Monoclinic SrMgYWO6 from first principles

This crystal was derived from Ca2ScWO6 (C2/m) by replacing 50% of the Ca by Mg in an ordered pattern, then replacing Sc by Y, then replacing Ca by Sr.

The geometry is from r2SCAN (our DFT code, 500 eV cutoff) under symmetry constraints. Values from the hybrid HSE06 (our DFT code) and PBEsol (our DFT code) follow a separate relaxation.

Computing times, on virtual CPUs of a shared AMD EPYC server
Method | k-points | One run
r2SCAN (our DFT code) | 6×6×7 | 97 s on 1 CPU
PBEsol (our DFT code) | 6×6×7 | 58 s on 1 CPU
SCAN (VASP) | 6×6×7 | not given
TM (VASP) | 6×6×7 | not given
HSE06 (our DFT code) | 6×6×7 | 1.7 min on 4 CPUs
One run is the wall time to compute the 10-atom cell from scratch, at fixed geometry with those k-points, plus any analysis of its bands, orbitals and charges, which differs between methods.

HSE06 tends to make a metal's bands too wide and its moments too large, so a GGA is often nearer to measurement. The density of states is a broadened average over interpolated bands, and can be 20% or more from the value at the Fermi level itself.

data_SrMgYWO6
_symmetry_space_group_name_H-M 'Cm'
_symmetry_Int_Tables_number 8
_cell_length_a 9.532
_cell_length_b 5.884
_cell_length_c 5.549
_cell_angle_alpha 90
_cell_angle_beta 124.27
_cell_angle_gamma 90
loop_
_atom_site_label
_atom_site_fract_x
_atom_site_fract_y
_atom_site_fract_z
O1 0.2792 0 0.1111
O2 0.7269 0 0.8229
O3 0.0684 0.2351 0.3628
O4 0.426 0.2185 0.6816
Mg1 0.2501 0 0.6964
Sr1 0.751 0 0.2749
Y1 0.005 0 0.0042
W1 0.499 0 0.5017

At 0 K, r2SCAN finds no imaginary vibration at the zone centre, though the machine-learned potential MACE-MPA-0 finds it unstable, with imaginary vibration in a supercell of 80 atoms (down to 35i cm⁻¹).

Property | Method and value
Formation energy (eV/atom) | r2SCAN gives −2.884, HSE06 gives −2.682, PBEsol gives −2.728
Volume per atom (Å³) | r2SCAN gives 12.86, HSE06 gives 12.80, PBEsol gives 12.71
Bulk modulus (GPa) | HSE06 gives 154, PBEsol gives 153
Density of states at E_F (states/eV per atom) | r2SCAN gives 0.46, HSE06 gives 0.25, PBEsol gives 0.51
Shear modulus (GPa) | HSE06 gives 71, PBEsol gives 64

It has no band gap in r2SCAN, and the states at the Fermi level are mainly W d. It has none in HSE06 either.